Relaxed structures: Ba2TiRuO6

Biaxial strain was applied to Ba2TiRuO6 in the (001) plane. Positive strain is tensile. The atoms and the rest of the lattice relaxed, so that the only stress is the imposed one.

Ba2TiRuO6 (P4/mmm), -0.5% biaxial strain in the (001) plane, spin-polarized, relaxed in PBEsol (Quantum ESPRESSO):
{"group": "P4/mmm", "cell": {"a": 3.943, "c": 8.016}, "sites": [["Ba", "2h", 0.5, 0.5, 0.2512], ["O", "2e", 0, 0.5, 0.5], ["O", "2f", 0, 0.5, 0], ["O", "2g", 0, 0, 0.2533], ["Ru", "1a", 0, 0, 0], ["Ti", "1b", 0, 0, 0.5]]}

Ba2TiRuO6 (P4/mmm), -0.5% biaxial strain in the (001) plane, spin-polarized, relaxed in PBE (SIESTA):
{"group": "P4/mmm", "cell": {"a": 3.998, "c": 8.129}, "sites": [["Ba", "2h", 0.5, 0.5, 0.2515], ["O", "2e", 0, 0.5, 0.5], ["O", "2f", 0, 0.5, 0], ["O", "2g", 0, 0, 0.254], ["Ru", "1a", 0, 0, 0], ["Ti", "1b", 0, 0, 0.5]]}

Ba2TiRuO6 (P4/mmm), -1% biaxial strain in the (001) plane, spin-polarized, relaxed in PBEsol (Quantum ESPRESSO):
{"group": "P4/mmm", "cell": {"a": 3.923, "c": 8.045}, "sites": [["Ba", "2h", 0.5, 0.5, 0.2511], ["O", "2e", 0, 0.5, 0.5], ["O", "2f", 0, 0.5, 0], ["O", "2g", 0, 0, 0.2533], ["Ru", "1a", 0, 0, 0], ["Ti", "1b", 0, 0, 0.5]]}

Ba2TiRuO6 (P4/mmm), -1% biaxial strain in the (001) plane, spin-polarized, relaxed in PBE (SIESTA):
{"group": "P4/mmm", "cell": {"a": 3.978, "c": 8.159}, "sites": [["Ba", "2h", 0.5, 0.5, 0.2514], ["O", "2e", 0, 0.5, 0.5], ["O", "2f", 0, 0.5, 0], ["O", "2g", 0, 0, 0.254], ["Ru", "1a", 0, 0, 0], ["Ti", "1b", 0, 0, 0.5]]}

Ba2TiRuO6 (P4/mmm), -1.5% biaxial strain in the (001) plane, spin-polarized, relaxed in PBEsol (Quantum ESPRESSO):
{"group": "P4/mmm", "cell": {"a": 3.903, "c": 8.076}, "sites": [["Ba", "2h", 0.5, 0.5, 0.2511], ["O", "2e", 0, 0.5, 0.5], ["O", "2f", 0, 0.5, 0], ["O", "2g", 0, 0, 0.2532], ["Ru", "1a", 0, 0, 0], ["Ti", "1b", 0, 0, 0.5]]}

Ba2TiRuO6 (P4/mmm), -1.5% biaxial strain in the (001) plane, spin-polarized, relaxed in PBE (SIESTA):
{"group": "P4/mmm", "cell": {"a": 3.958, "c": 8.189}, "sites": [["Ba", "2h", 0.5, 0.5, 0.2513], ["O", "2e", 0, 0.5, 0.5], ["O", "2f", 0, 0.5, 0], ["O", "2g", 0, 0, 0.2539], ["Ru", "1a", 0, 0, 0], ["Ti", "1b", 0, 0, 0.5]]}

Ba2TiRuO6 (P4/mmm), -1.5% biaxial strain in the (001) plane, other dimensions held, spin-polarized, relaxed in PBEsol (Quantum ESPRESSO):
{"group": "P4/mmm", "cell": {"a": 3.903, "c": 7.989}, "sites": [["Ba", "2h", 0.5, 0.5, 0.2512], ["O", "2e", 0, 0.5, 0.5], ["O", "2f", 0, 0.5, 0], ["O", "2g", 0, 0, 0.2533], ["Ru", "1a", 0, 0, 0], ["Ti", "1b", 0, 0, 0.5]]}

Ba2TiRuO6 (P4/mmm), -1.5% biaxial strain in the (001) plane, other dimensions held, spin-polarized, relaxed in PBE (SIESTA):
{"group": "P4/mmm", "cell": {"a": 3.958, "c": 8.099}, "sites": [["Ba", "2h", 0.5, 0.5, 0.2513], ["O", "2e", 0, 0.5, 0.5], ["O", "2f", 0, 0.5, 0], ["O", "2g", 0, 0, 0.2539], ["Ru", "1a", 0, 0, 0], ["Ti", "1b", 0, 0, 0.5]]}
